Cubic K4Ni3ZnF12 from first principles

The starting structure is that of K4MgCu3F12 (Im-3m), with Cu replaced by Ni, and Mg replaced by Zn.

VASP relaxed the atoms and the lattice in PBE+U, with PBE PAW potentials (F, K_sv, Ni_pv, Zn), a 520 eV cutoff, Gaussian smearing of 0.05 eV, U = 6.2 eV on Ni d and 4×4×4 k-points along the computed cell's own vectors. r2SCAN was run once at that geometry, with no U, from the same starting spins. The spins are collinear and spin–orbit coupling is left out, so no moment has an orbital part. An atom's moment is the part within a sphere round it, so the atoms' moments needn't add up to the cell's. In a test, such moments on V to Ni lay typically 0.2 to 0.4 μB from measured ordered moments. In a test, a search of spin orders like the one below ended with antiparallel spins for three in four known antiferromagnets, and with parallel ones for seven in eight ferromagnets.

Computing times, on virtual CPUs of a shared Intel Xeon server
Method | k-points | Work | Runs | Total CPU time
PBE+U (VASP) | 4×4×4 | 1 cell of 20 atoms, relaxed | 4 | 1.8 h
r2SCAN (VASP) | 4×4×4 | 1 cell of 20 atoms, fixed geometry | 1 | 1.8 h
A total includes any relaxation, mostly from another method's geometry, and further runs for band edges, spin states, other properties or references, whose cells and meshes can differ.

The PBE+U formation energy is against the pure elements, each relaxed by the same method but with no U on Ni. It includes the fitted corrections of Wang et al. (2021) that the Materials Project uses: −0.462 eV for each F and −2.541 eV for each Ni. In a test on known compounds, such values lay typically 0.05 eV per atom from measured enthalpies, and over 0.18 in one case of ten. It doesn't show whether the crystal is stable against other compounds.

The crystal is cubic (Im-3m). Its 20-atom cell in fractional coordinates:
a, b, c = 7.07, 7.07, 7.07 Å; α, β, γ = 109.47°, 109.47°, 109.47°
F 0.25 0.5 0.75
F 0.252 0.252 0
F 0 0.748 0.748
F 0 0.252 0.252
F 0.252 0 0.252
F 0.748 0.748 0
F 0.748 0 0.748
F 0.75 0.5 0.25
F 0.5 0.75 0.25
F 0.5 0.25 0.75
F 0.75 0.25 0.5
F 0.25 0.75 0.5
K 0.5 0.5 0.5
K 0 0.5 0
K 0.5 0 0
K 0 0 0.5
Ni 0.5 0.5 0
Ni 0 0.5 0.5
Ni 0.5 0 0.5
Zn 0 0 0

Spin moments in μB, in the same order of atoms:
PBE+U: 0.04 0.02 0.02 0.02 −0.02 0.02 −0.02 0.04 0.00 0.00 0.00 0.00 0.00 0.00 0.00 0.00 1.84 1.84 −1.83 0.01
r2SCAN: 0.06 0.03 0.03 0.03 −0.03 0.03 −0.03 0.06 0.00 0.00 0.00 0.00 0.00 0.00 0.00 0.00 1.76 1.76 −1.74 0.01

Net spin moment of the 20-atom cell: PBE+U gives 2.00 μB, r2SCAN gives 2.01 μB
Formation energy: PBE+U gives −2.710 eV/atom
Volume: PBE+U gives 13.60 Å³ per atom

In PBE+U the state given has antiparallel spins that don't cancel, and a gap at the computed k-points. Its spins started with sizes of 3 μB on Ni. The crystal was first relaxed from a start with parallel spins, and one other pattern of signs was then tried at that geometry. That lay 21 meV per atom of Ni below the first state, so it was relaxed in its turn and is the one given. The first had parallel spins, with a net moment of 6.00 μB for this cell. An order that wasn't tried may lie lower. The relaxation kept the symmetry of the atoms and their starting spins. Any distortions of under 0.02 Å were then averaged out.